Relaxed structures: V5Pd7

Films of V5Pd7 were cut with (100) or (110) faces. Each has the bulk's composition, and bare surfaces. Indices refer to the conventional cell of the ordered crystal (C2/m). On the cubic axes of the simpler crystal in which V and Pd aren't told apart, (100) is of the type {110} and (110) is of the type {311}. The in-plane lattice was held at the bulk's, and all atoms relaxed.

The (110) surface of V5Pd7 (C2/m), 10.3 Å film, relaxed in r2SCAN:
36
Lattice="4.7233 -0.0032 0 -1.5401 10.324 0 0 0 22.1769" pbc="T T F"
Pd 0.944 1.209 6.408
Pd 2.06 3.802 6.536
Pd 2.983 8.921 6.529
V 1.988 6.401 7.03
Pd -0.251 5.414 7.327
V 4.141 2.778 7.642
V 3.273 0.636 7.655
V 0.79 8.273 7.723
Pd 1.715 2.407 8.825
V 2.36 4.939 8.842
Pd 3.366 7.469 8.777
Pd -0.678 10.142 8.753
V 0.943 6.72 9.696
Pd 1.647 9.341 9.901
Pd 4.003 1.682 9.972
Pd 0.105 4.295 9.954
V -0.671 8.771 11.025
V 1.649 0.946 11.088
Pd 3.241 6.106 11.088
V 2.429 3.444 11.152
Pd 4.019 0.206 12.205
Pd 1.653 7.921 12.223
Pd 0.112 2.875 12.276
V 0.816 5.496 12.481
V -0.601 7.276 13.335
Pd 2.437 2.073 13.424
Pd 3.116 4.744 13.4
Pd 0.043 9.808 13.352
V 0.025 1.255 14.522
V 0.969 3.943 14.454
V 2.341 9.434 14.535
Pd 2.009 6.802 14.85
V -0.229 5.814 15.147
Pd 3.499 3.292 15.648
Pd -0.301 8.414 15.641
Pd 2.355 0.682 15.769

The (110) surface of V5Pd7 (C2/m), 10.3 Å film, relaxed in PBEsol:
36
Lattice="4.6914 0 0 -1.5227 10.2693 0 0 0 22.1769" pbc="T T F"
Pd 0.847 1.177 6.509
Pd 1.891 3.771 6.556
Pd 3.056 8.856 6.557
V 2.219 6.359 6.855
Pd -0.043 5.543 7.499
V 3.209 0.516 7.707
V 4.05 2.884 7.672
V 0.802 8.197 7.77
Pd 1.679 2.376 8.822
V 2.357 4.928 8.799
Pd 3.249 7.419 8.805
Pd -0.66 10.045 8.811
Pd 3.959 1.654 9.949
Pd 0.071 4.252 9.923
V 0.899 6.71 9.876
Pd 1.637 9.298 9.954
V 1.639 0.942 11.088
V 2.41 3.488 11.084
Pd 3.223 6.077 11.088
V -0.655 8.665 11.093
Pd 4.01 0.229 12.228
Pd 0.118 2.855 12.223
V 0.856 5.443 12.301
Pd 1.684 7.901 12.253
Pd 2.414 2.108 13.366
Pd 3.197 4.734 13.371
V -0.602 7.226 13.378
Pd 0.076 9.777 13.355
V 0.952 3.956 14.407
V 0.069 1.368 14.47
V 2.396 9.27 14.505
Pd 1.797 6.61 14.678
V -0.464 5.795 15.322
Pd 3.39 3.297 15.62
Pd -0.136 8.382 15.621
Pd 2.43 0.707 15.668
